Relaxed structures: Rh3Cu7

Films of Rh3Cu7 were cut with (100) or (110) faces. Each has the bulk's composition, and bare surfaces. Indices refer to the conventional cell of the ordered crystal (C2/m). On the cubic axes of the simpler crystal in which Cu and Rh aren't told apart, (100) is of the type {110} and (110) is of the type {511}. The in-plane lattice was held at the bulk's, and all atoms relaxed.

Rh3Cu7 (C2/m), relaxed in PBEsol:
{"group": "C2/m", "cell": {"a": 13.127, "b": 3.654, "c": 5.151, "beta": 101.55}, "sites": [["Cu", "2c", 0, 0, 0.5], ["Cu", "4i", 0.0983, 0.5, 0.3021], ["Cu", "4i", 0.1002, 0.5, 0.8053], ["Cu", "4i", 0.1997, 0, 0.0977], ["Rh", "2a", 0, 0, 0], ["Rh", "4i", 0.1978, 0, 0.6001]]}

The (100) surface of Rh3Cu7 (C2/m), 12.9 Å film, relaxed in r2SCAN:
20
Lattice="3.6675 0 0 0 5.1748 0 0 0 24.5665" pbc="T T F"
Cu 1.834 1.285 6.581
Rh 1.834 3.872 6.564
Cu 0 5.173 7.741
Cu 0 2.59 7.751
Rh 1.834 1.3 9.061
Cu 1.834 3.881 9.053
Cu 0 0.016 10.328
Cu 0 2.584 10.343
Cu 1.834 1.348 11.636
Rh 1.834 3.915 11.597
Cu 0 2.627 12.93
Rh 0 0.06 12.97
Cu 1.834 1.391 14.223
Cu 1.834 3.96 14.239
Cu 0 0.094 15.514
Rh 0 2.676 15.505
Cu 1.834 1.385 16.815
Cu 1.834 3.977 16.826
Rh 0 0.104 18.002
Cu 0 2.691 17.985

The (100) surface of Rh3Cu7 (C2/m), 12.9 Å film, relaxed in PBEsol:
20
Lattice="3.6545 0 0 0 5.1508 0 0 0 24.5665" pbc="T T F"
Cu 1.827 1.289 6.604
Rh 1.827 3.864 6.591
Cu 0 0.006 7.763
Cu 0 2.585 7.773
Rh 1.827 1.297 9.076
Cu 1.827 3.867 9.07
Cu 0 0.019 10.338
Cu 0 2.576 10.353
Cu 1.827 1.342 11.64
Rh 1.827 3.9 11.603
Cu 0 2.615 12.927
Rh 0 0.057 12.963
Cu 1.827 1.381 14.214
Cu 1.827 3.938 14.228
Cu 0 0.09 15.497
Rh 0 2.66 15.491
Cu 1.827 1.372 16.793
Cu 1.827 3.951 16.804
Rh 0 0.093 17.976
Cu 0 2.668 17.963

The (110) surface of Rh3Cu7 (C2/m), 14.1 Å film, relaxed in r2SCAN:
40
Lattice="5.1748 0.006 0 -1.3173 6.7152 0 0 0 26.3744" pbc="T T F"
Cu -0.031 5.943 6.618
Cu 2.583 5.98 6.623
Rh 2.565 3.462 7.247
Cu -0.026 3.517 7.26
Rh 0.022 1.064 7.811
Cu 2.596 1.006 7.862
Rh 1.295 5.238 8.636
Cu 3.893 5.246 8.631
Cu 1.298 2.72 9.328
Cu 3.885 2.743 9.293
Cu 1.264 0.284 9.981
Cu 3.893 0.305 9.969
Cu -0.023 4.487 10.732
Rh 2.595 4.466 10.758
Rh -0.01 2.019 11.424
Cu 2.586 2.012 11.423
Rh 1.272 6.275 12.095
Cu 3.88 6.253 12.128
Cu 1.31 3.738 12.848
Cu 3.91 3.761 12.852
Cu 1.271 1.265 13.523
Cu 3.871 1.288 13.526
Cu -0.017 5.488 14.246
Rh 2.591 5.466 14.279
Rh 0.016 3.001 14.95
Cu 2.595 3.014 14.952
Cu 0.029 0.533 15.642
Rh 2.585 0.56 15.617
Cu 1.287 4.721 16.405
Cu 3.917 4.742 16.393
Cu 3.882 2.306 17.047
Cu 1.296 2.284 17.081
Cu -0.03 6.496 17.743
Rh 2.568 6.503 17.739
Cu 2.585 4.02 18.512
Rh -0.016 3.956 18.563
Cu 0.032 1.504 19.114
Rh 2.616 1.564 19.127
Cu 1.281 5.762 19.751
Cu 3.894 5.798 19.756

The (110) surface of Rh3Cu7 (C2/m), 14.1 Å film, relaxed in PBEsol:
40
Lattice="5.1508 0.0019 0 -1.3165 6.6849 0 0 0 26.3744" pbc="T T F"
Cu -0.037 5.915 6.638
Cu 2.565 5.943 6.642
Rh 2.547 3.442 7.272
Cu -0.033 3.498 7.277
Rh 0.021 1.056 7.835
Cu 2.585 0.997 7.88
Rh 1.283 5.21 8.65
Cu 3.868 5.216 8.648
Cu 1.288 2.706 9.342
Cu 3.865 2.725 9.31
Cu 1.261 0.279 9.996
Cu 3.874 0.296 9.984
Cu -0.028 4.466 10.74
Rh 2.574 4.444 10.764
Rh -0.011 2.007 11.432
Cu 2.573 2 11.43
Rh 1.265 6.243 12.103
Cu 3.858 6.218 12.132
Cu 1.298 3.721 12.848
Cu 3.886 3.74 12.851
Cu 1.267 1.258 13.524
Cu 3.855 1.278 13.527
Cu -0.022 5.465 14.242
Rh 2.571 5.441 14.272
Rh 0.013 2.99 14.943
Cu 2.58 2.999 14.944
Cu 0.03 0.531 15.634
Rh 2.578 0.555 15.611
Cu 1.278 4.702 16.39
Cu 3.892 4.72 16.379
Cu 3.865 2.293 17.032
Cu 1.288 2.273 17.065
Cu -0.032 6.467 17.726
Rh 2.553 6.473 17.725
Rh -0.019 3.941 18.539
Cu 2.568 4.002 18.495
Cu 0.034 1.499 19.098
Rh 2.605 1.557 19.102
Cu 1.271 5.74 19.733
Cu 3.874 5.768 19.736
